Relaxed structures: TiGeO4

The amount of In in TiGeO4 was varied, by putting it in place of one Ge atom in cells of 48 and 24 atoms. In each cell the atoms and the lattice relaxed.

In substituting for Ge in TiGeO4 (Cmmm), 12.5% In, relaxed in PBEsol (VASP):
{"group": "Fmmm", "cell": {"a": 11.711, "b": 12.893, "c": 12.899}, "sites": [["Ge", "4a", 0, 0, 0], ["Ge", "8c", 0, 0.25, 0.25], ["Ge", "8f", 0.25, 0.25, 0.25], ["Ge", "8g", 0.2444, 0, 0], ["In", "4b", 0, 0, 0.5], ["O", "8i", 0, 0, 0.1469], ["O", "8i", 0, 0, 0.3376], ["O", "16j", 0.25, 0.25, 0.1009], ["O", "16m", 0, 0.2467, 0.4006], ["O", "16n", 0.2488, 0, 0.3491], ["O", "16o", 0.1229, 0.096, 0], ["O", "16o", 0.1414, 0.1008, 0.5], ["O", "32p", 0.1249, 0.1549, 0.2486], ["Ti", "16n", 0.1252, 0, 0.2469], ["Ti", "16o", 0.126, 0.2475, 0.5]]}

In substituting for Ge in TiGeO4 (Cmmm), 25% In, relaxed in PBEsol (VASP):
{"group": "Immm", "cell": {"a": 6.461, "b": 6.512, "c": 11.83}, "sites": [["Ge", "2b", 0, 0.5, 0.5], ["Ge", "4j", 0, 0.5, 0.2554], ["In", "2d", 0, 0.5, 0], ["O", "4g", 0, 0.1836, 0], ["O", "4h", 0, 0.196, 0.5], ["O", "8l", 0, 0.2005, 0.2482], ["O", "8m", 0.1896, 0.5, 0.3782], ["O", "8m", 0.2024, 0.5, 0.1431], ["Ti", "4i", 0, 0, 0.1242], ["Ti", "4i", 0, 0, 0.3728]]}
